Magnetic moments of Li2CoC2O6 (Fdd2)

The starting structure is Materials Project mp-753950.

Method
VASP relaxed the atoms and the lattice in PBE+U, with PBE PAW potentials (Li_sv, C, O, Co), a 520 eV cutoff, Gaussian smearing of 0.05 eV, U = 3.32 eV on Co d and 5×5×5 k-points along the computed cell's own vectors. r2SCAN was run once at that geometry, with no U, from the same starting spins. The spins are collinear and spin–orbit coupling is left out, so no moment has an orbital part. An atom's moment is the part within a sphere round it, so the atoms' moments needn't add up to the cell's. In a test, such moments on V to Ni lay typically 0.2 to 0.4 μB from measured ordered moments. In a test, a search of spin orders like the one below ended with antiparallel spins for three in four known antiferromagnets, and with parallel ones for seven in eight ferromagnets.

Computing times, on virtual CPUs of a shared Intel Xeon server
Method | k-points | Work | Runs | Total CPU time
PBE+U (VASP) | 5×5×5 | 1 cell of 22 atoms, relaxed | 4 | 1.9 h
r2SCAN (VASP) | 5×5×5 | 1 cell of 22 atoms, fixed geometry | 1 | 50 min
A total includes any relaxation, mostly from another method's geometry, and further runs for band edges, spin states, other properties or references, whose cells and meshes can differ.

The PBE+U formation energy is against the pure elements, each relaxed by the same method but with no U on Co. It includes the fitted corrections of Wang et al. (2021) that the Materials Project uses: −0.687 eV for each O and −1.638 eV for each Co. In a test on known compounds, such values lay typically 0.05 eV per atom from measured enthalpies, and over 0.18 in one case of ten. It doesn't show whether the crystal is stable against other compounds.

Structure
The crystal is orthorhombic (Fdd2). Its 22-atom cell in POSCAR format:
Li2CoC2O6
1.0
0 0 5.3521
-5.7375 0 -2.6761
0 -8.152 -2.6761
Li C O Co
4 4 12 2
Direct
0.6001 0.5512 0.8276
0.5225 0.0512 0.6724
0.7988 0.9488 0.3276
0.2213 0.4488 0.1724
0.0425 0.3923 0.8032
0.9893 0.8923 0.6968
0.4002 0.1077 0.3032
0.847 0.6077 0.1968
0.1479 0.3339 0.9517
0.7859 0.8924 0.7487
0.1916 0.4509 0.6986
0.243 0.9509 0.8014
0.7872 0.3924 0.7513
0.9462 0.8339 0.5483
0.0422 0.5491 0.3014
0.564 0.1661 0.4517
0.4907 0.0491 0.1986
0.1448 0.1076 0.2513
0.6435 0.6076 0.2487
0.8623 0.6661 0.0483
0.8805 0.5 0.5
0.1305 0 0

Spin moments in μB, in the same order of atoms:
PBE+U: 0.00 0.00 0.00 0.00 0.00 0.00 0.00 0.00 −0.02 −0.02 0.03 −0.03 0.02 0.02 0.03 0.02 −0.03 −0.02 0.02 −0.02 2.72 −2.72
r2SCAN: 0.00 0.00 0.00 0.00 −0.01 0.01 0.01 −0.01 −0.03 −0.03 0.04 −0.04 0.03 0.03 0.04 0.03 −0.04 −0.03 0.03 −0.03 2.68 −2.68

Results
Net spin moment of the 22-atom cell: PBE+U gives 0.00 μB, r2SCAN gives 0.00 μB
Formation energy: PBE+U gives −1.977 eV/atom
Volume: PBE+U gives 11.38 Å³ per atom

In PBE+U the state given has antiparallel spins that cancel, and a gap at the computed k-points. Its spins started with sizes of 4 μB on Co. The crystal was first relaxed from a start with parallel spins, and one other pattern of signs was then tried at that geometry. That lay 2 meV per atom of Co below the first state, so it was relaxed in its turn and is the one given. The first had parallel spins, with a net moment of 6.00 μB for this cell. So small a difference leaves the true order open. The relaxation kept the symmetry of the atoms and their starting spins. Any distortions of under 0.02 Å were then averaged out.